Relaxed structures: Ge3N4

Hydrostatic pressure was applied to Ge3N4. The atoms and the lattice relaxed at each pressure.

Ge3N4 (P31c), at 4 GPa, relaxed in PBEsol:
{"group": "P31c", "cell": {"a": 8.169, "c": 5.909}, "sites": [["Ge", "6c", 0.0826, 0.5722, 0.1932], ["Ge", "6c", 0.0849, 0.2535, 0.4925], ["N", "2a", 0, 0, 0.495], ["N", "2b", "1/3", "2/3", 0.1272], ["N", "6c", 0.0005, 0.3203, 0.2403], ["N", "6c", 0.0441, 0.6574, 0.4652]]}

Ge3N4 (P31c), at 8 GPa, relaxed in PBEsol:
{"group": "P31c", "cell": {"a": 8.112, "c": 5.868}, "sites": [["Ge", "6c", 0.0824, 0.5724, 0.1917], ["Ge", "6c", 0.0844, 0.2537, 0.4936], ["N", "2a", 0, 0, 0.4976], ["N", "2b", "1/3", "2/3", 0.1224], ["N", "6c", 0.0031, 0.323, 0.7431], ["N", "6c", 0.0439, 0.6581, 0.4636]]}

Ge3N4 (P31c), at 16 GPa, relaxed in PBEsol:
{"group": "P31c", "cell": {"a": 8.007, "c": 5.791}, "sites": [["Ge", "6c", 0.0821, 0.5727, 0.1879], ["Ge", "6c", 0.083, 0.2541, 0.4959], ["N", "2a", 0, 0, 0.0061], ["N", "2b", "1/3", "2/3", 0.1127], ["N", "6c", 0.0113, 0.3304, 0.7492], ["N", "6c", 0.0433, 0.6598, 0.4594]]}
